Relaxed structures: FeTi2Ga2

In FeTi2Ga2, every Ti atom was replaced by Zr, Nb, Hf or Ta. Each began in the structure of FeTi2Ga2, and the atoms and the lattice relaxed within its symmetry.

FeTi2Ga2 (P4/mbm), spin-polarized, unstable to distortion according to a learned potential, relaxed in r2SCAN (VASP):
{"group": "P4/mbm", "cell": {"a": 6.457, "c": 3.66}, "sites": [["Fe", "2b", 0, 0, 0.5], ["Ga", "4h", 0.1355, 0.3645, 0.5], ["Ti", "4g", 0.1694, 0.6694, 0]]}

FeTi2Ga2 (P4/mbm), spin-polarized, unstable to distortion according to a learned potential, relaxed in PBEsol (GPAW):
{"group": "P4/mbm", "cell": {"a": 6.384, "c": 3.605}, "sites": [["Fe", "2b", 0, 0, 0.5], ["Ga", "4h", 0.1373, 0.3627, 0.5], ["Ti", "4g", 0.1692, 0.6692, 0]]}

FeTi2Ga2 (P4/mbm), spin-polarized, unstable to distortion according to a learned potential, relaxed in MS-PBEl (VASP):
{"group": "P4/mbm", "cell": {"a": 6.432, "c": 3.666}, "sites": [["Fe", "2b", 0, 0, 0.5], ["Ga", "4h", 0.1378, 0.3622, 0.5], ["Ti", "4g", 0.1689, 0.6689, 0]]}

FeZr2Ga2 (P4/mbm), spin-polarized, relaxed in PBEsol (GPAW):
{"group": "P4/mbm", "cell": {"a": 6.572, "c": 3.938}, "sites": [["Fe", "2b", 0, 0, 0.5], ["Ga", "4h", 0.1355, 0.3645, 0.5], ["Zr", "4g", 0.1729, 0.6729, 0]]}

FeZr2Ga2 (P4/mbm), spin-polarized, relaxed in MS-PBEl (VASP):
{"group": "P4/mbm", "cell": {"a": 6.638, "c": 3.981}, "sites": [["Fe", "2b", 0, 0, 0.5], ["Ga", "4h", 0.1334, 0.3666, 0.5], ["Zr", "4g", 0.1739, 0.6739, 0]]}

FeNb2Ga2 (P4/mbm), spin-polarized, unstable to distortion according to a learned potential, relaxed in PBEsol (GPAW):
{"group": "P4/mbm", "cell": {"a": 6.423, "c": 3.712}, "sites": [["Fe", "2b", 0, 0, 0.5], ["Ga", "4h", 0.1355, 0.3645, 0.5], ["Nb", "4g", 0.1705, 0.6705, 0]]}

FeNb2Ga2 (P4/mbm), spin-polarized, unstable to distortion according to a learned potential, relaxed in MS-PBEl (VASP):
{"group": "P4/mbm", "cell": {"a": 6.543, "c": 3.635}, "sites": [["Fe", "2b", 0, 0, 0.5], ["Ga", "4h", 0.1304, 0.3696, 0.5], ["Nb", "4g", 0.175, 0.675, 0]]}

FeHf2Ga2 (P4/mbm), spin-polarized, unstable to distortion according to a learned potential, relaxed in PBEsol (GPAW):
{"group": "P4/mbm", "cell": {"a": 6.504, "c": 3.933}, "sites": [["Fe", "2b", 0, 0, 0.5], ["Ga", "4h", 0.1358, 0.3642, 0.5], ["Hf", "4g", 0.1726, 0.6726, 0]]}

FeHf2Ga2 (P4/mbm), spin-polarized, unstable to distortion according to a learned potential, relaxed in MS-PBEl (VASP):
{"group": "P4/mbm", "cell": {"a": 6.531, "c": 3.937}, "sites": [["Fe", "2b", 0, 0, 0.5], ["Ga", "4h", 0.1328, 0.3672, 0.5], ["Hf", "4g", 0.1745, 0.6745, 0]]}

FeTa2Ga2 (P4/mbm), spin-polarized, unstable to distortion according to a learned potential, relaxed in PBEsol (GPAW):
{"group": "P4/mbm", "cell": {"a": 6.294, "c": 3.834}, "sites": [["Fe", "2b", 0, 0, 0.5], ["Ga", "4h", 0.1386, 0.3614, 0.5], ["Ta", "4g", 0.1676, 0.6676, 0]]}

FeTa2Ga2 (P4/mbm), spin-polarized, unstable to distortion according to a learned potential, relaxed in MS-PBEl (VASP):
{"group": "P4/mbm", "cell": {"a": 6.47, "c": 3.646}, "sites": [["Fe", "2b", 0, 0, 0.5], ["Ga", "4h", 0.1303, 0.3697, 0.5], ["Ta", "4g", 0.1747, 0.6747, 0]]}

FeZr2Ga2 (P4/mbm), held on the lattice of FeTi2Ga2, spin-polarized, relaxed in r2SCAN (VASP):
{"group": "P4/mbm", "cell": {"a": 6.458, "c": 3.66}, "sites": [["Fe", "2b", 0, 0, 0.5], ["Ga", "4h", 0.1319, 0.3681, 0.5], ["Zr", "4g", 0.1741, 0.6741, 0]]}

FeZr2Ga2 (P4/mbm), held on the lattice of FeTi2Ga2, spin-polarized, relaxed in PBEsol (GPAW):
{"group": "P4/mbm", "cell": {"a": 6.384, "c": 3.604}, "sites": [["Fe", "2b", 0, 0, 0.5], ["Ga", "4h", 0.1335, 0.3665, 0.5], ["Zr", "4g", 0.1733, 0.6733, 0]]}

FeZr2Ga2 (P4/mbm), held on the lattice of FeTi2Ga2, spin-polarized, relaxed in MS-PBEl (VASP) (doubtful):
{"group": "P4/mbm", "cell": {"a": 6.432, "c": 3.667}, "sites": [["Fe", "2b", 0, 0, 0.5], ["Ga", "4h", 0.1299, 0.3701, 0.5], ["Zr", "4g", 0.176, 0.676, 0]]}
